Tetragonal PrFe2GaSb from first principles

The starting structure is that of PrFe2Ge2 (I4/mmm), with Ge replaced by equal parts of Ga and Sb in one ordered arrangement.

How was it computed?
The geometry is from LDA (VASP, 450 eV cutoff) under symmetry constraints. Values from the machine-learned potential SevenNet-l3i5 follow a separate relaxation.

Computing times, on virtual CPUs of a shared server
Method | k-points | One run
LDA (VASP) | 10×10×10 | 1.8 min on 1 CPU
SevenNet-l3i5 | n/a | under 1 s on 1 CPU
One run is the wall time to compute the 5-atom cell from scratch, at fixed geometry with those k-points, plus any analysis of its bands, orbitals and charges, which differs between methods.

The properties listed below are for a state without spin. A further run found that under LDA a magnetic state lies lower, so the missing moment comes from the set-up and isn't that functional's prediction. LDA: The 4f electrons are frozen in the core as in Pr3+, so there are no 4f levels or moments. The density of states is a broadened average over interpolated bands, and can be 20% or more from the value at the Fermi level itself.

What does the calculation predict?
Method | Formation energy (eV/atom) | Volume per atom (Å³) | Bulk modulus (GPa) | Density of states at E_F (states/eV per atom)
LDA | −0.360 | 17.62 | n/a | 1.00
SevenNet-l3i5 | −0.330 | 18.87 | 68 | n/a

It has no band gap in LDA, and the states at the Fermi level are mainly Fe d.

What is known of its stability?
At 0 K, SevenNet-l3i5 finds no imaginary vibration in a supercell of 40 atoms.

Where are the atoms?
Tetragonal, I4mm (No. 107), with a = 4.147 Å, c = 10.241 Å
Fe 4b (0, 1/2, 0.2582)
Ga 2a (0, 0, 0.3614)
Sb 2a (0, 0, 0.6342)
Pr 2a (0, 0, 0.9880)